Relaxed structures: Te

One point defect at a time was put into pure Te: Te vacancy; H interstitial. The perfect cell has 27 atoms. Its lattice was held, and the atoms relaxed.

A neutral Te vacancy in Te (P3121), 27-atom cell, relaxed in LDA:
{"group": "C2", "cell": {"a": 13.98, "b": 12.835, "c": 9.489, "beta": 96.64}, "sites": [["Te", "2b", 0, 0.5378, 0.5], ["Te", "2b", 0, 0.8997, 0.5], ["Te", "4c", 0.0045, 0.2265, 0.8526], ["Te", "4c", 0.0065, 0.5637, 0.8476], ["Te", "4c", 0.0075, 0.8963, 0.8474], ["Te", "4c", 0.1493, 0.3805, 0.4828], ["Te", "4c", 0.1561, 0.0691, 0.4842], ["Te", "4c", 0.1641, 0.3747, 0.8298], ["Te", "4c", 0.1659, 0.7091, 0.8313], ["Te", "4c", 0.168, 0.7279, 0.4874], ["Te", "4c", 0.1686, 0.0427, 0.8308], ["Te", "4c", 0.1729, 0.3963, 0.1844], ["Te", "4c", 0.1749, 0.0611, 0.188], ["Te", "4c", 0.1764, 0.7303, 0.1857]]}

A neutral H interstitial in Te (P3121), 27-atom cell, relaxed in LDA:
28
Lattice="-3.7052 -6.4176 -5.9272 -7.4104 0 5.9272 -3.7052 6.4176 -5.9272" pbc="T T T"
Te -6.366 0.628 -9.896
Te -8.487 0.603 -7.898
Te -7.421 -1.278 -5.951
Te -11.122 0.938 -5.917
Te -3.742 5.198 -5.942
Te -7.381 2.927 -5.641
Te -6.411 -3.68 -3.989
Te -10.057 -1.517 -3.976
Te -2.646 2.762 -3.989
Te -6.303 0.49 -3.925
Te -10.038 2.759 -3.921
Te -6.345 4.885 -3.872
H -3.826 -3.336 -2.519
Te -4.567 -1.85 -2.058
Te -8.511 -3.646 -1.98
Te -12.195 -1.5 -2.021
Te -8.453 0.595 -1.986
Te -4.79 2.718 -2
Te -12.232 2.777 -1.983
Te -8.513 4.9 -1.937
Te -11.077 -3.306 -0.048
Te -7.306 -1.204 -0.032
Te -11.107 0.919 -0.048
Te -3.722 0.87 -0.046
Te -7.424 3.046 0.007
Te -9.871 -1.396 1.755
Te -6.313 0.646 1.978
Te -8.497 0.634 3.931
